Relaxed structures: HfFeGe

Biaxial strain was applied to HfFeGe in the (10-10) plane. Positive strain is tensile. Indices refer to the conventional cell of the ordered crystal (P-62m). The atoms and the rest of the lattice relaxed, so that the only stress is the imposed one.

HfFeGe (P-62m), -1% biaxial strain in the (10-10) plane, relaxed in PBEsol:
{"group": "Amm2", "cell": {"a": 3.648, "b": 11.255, "c": 6.374}, "sites": [["Fe", "2a", 0, 0, 0.2412], ["Fe", "4d", 0, 0.1199, 0.8817], ["Ge", "2b", 0.5, 0, 0.001], ["Ge", "4d", 0, 0.1662, 0.5005], ["Hf", "2b", 0.5, 0, 0.582], ["Hf", "4e", 0.5, 0.2075, 0.2057]]}

HfFeGe (P-62m), -2% biaxial strain in the (10-10) plane, relaxed in PBEsol:
{"group": "Amm2", "cell": {"a": 3.611, "b": 11.363, "c": 6.31}, "sites": [["Fe", "2b", 0.5, 0, 0.2434], ["Fe", "4e", 0.5, 0.1203, 0.8829], ["Ge", "2a", 0, 0, 0.0021], ["Ge", "4e", 0.5, 0.1657, 0.5011], ["Hf", "2a", 0, 0, 0.5807], ["Hf", "4d", 0, 0.2066, 0.2029]]}

HfFeGe (P-62m), -3% biaxial strain in the (10-10) plane, relaxed in PBEsol:
{"group": "Amm2", "cell": {"a": 3.574, "b": 11.477, "c": 6.245}, "sites": [["Fe", "2b", 0.5, 0, 0.2456], ["Fe", "4e", 0.5, 0.1206, 0.884], ["Ge", "2a", 0, 0, 0.0031], ["Ge", "4e", 0.5, 0.1652, 0.5017], ["Hf", "2a", 0, 0, 0.5796], ["Hf", "4d", 0, 0.2057, 0.2001]]}

HfFeGe (P-62m), -3% biaxial strain in the (10-10) plane, other dimensions held, relaxed in PBEsol:
{"group": "Amm2", "cell": {"a": 3.574, "b": 11.152, "c": 6.245}, "sites": [["Fe", "2a", 0, 0, 0.2429], ["Fe", "4d", 0, 0.1204, 0.882], ["Ge", "2b", 0.5, 0, 0.0018], ["Ge", "4d", 0, 0.1659, 0.5006], ["Hf", "2b", 0.5, 0, 0.5813], ["Hf", "4e", 0.5, 0.2073, 0.2043]]}
